Crystal record: Fe4Co3Ni (P4/mmm)

The starting structure is that of CoFe (Pm-3m), with 1/4 of the Co replaced by Ni in one ordered arrangement.

We optimised the atoms and lattice with plane-wave PBEsol in Quantum ESPRESSO, keeping the symmetry. For comparison we relaxed it with the machine-learned potential PET-OMat-S.

Computing times, on virtual CPUs of a shared server
Method | k-points | One run
PBEsol (Quantum ESPRESSO) | 13×13×3 | 5.7 min on 8 CPUs
PET-OMat-S | n/a | under 1 s on 1 CPU
One run is the wall time to compute the 8-atom cell from scratch, at fixed geometry with those k-points, plus any analysis of its bands, orbitals and charges, which differs between methods.

The density of states is a broadened average over interpolated bands, and can be 20% or more from the value at the Fermi level itself. The spins were started parallel, and another order may lie lower. The k-mesh alone can make changes of about 3% in the density of states, so its trend here is hardly resolved.

The crystal is tetragonal (P4/mmm). Its primitive cell in fractional coordinates:
a, b, c = 2.815, 2.815, 11.104 Å; α, β, γ = 90°, 90°, 90°
Fe 0 0 0.8746
Fe 0 0 0.1254
Fe 0 0 0.3743
Fe 0 0 0.6257
Co 0.5 0.5 0
Co 0.5 0.5 0.2512
Co 0.5 0.5 0.7488
Ni 0.5 0.5 0.5

Property | PBEsol | PET-OMat-S
Formation energy (eV/atom) | −0.005 | −0.021
Spin moment per atom (μB) | 2.13 | n/a
Volume per atom (Å³) | 11.00 | 11.47
Bulk modulus (GPa) | n/a | 165
Density of states at E_F (states/eV per atom) | 0.95 | n/a

It has no band gap in PBEsol.

At 0 K, PET-OMat-S finds it unstable, with imaginary vibration in a supercell of 32 atoms (down to 75i cm⁻¹).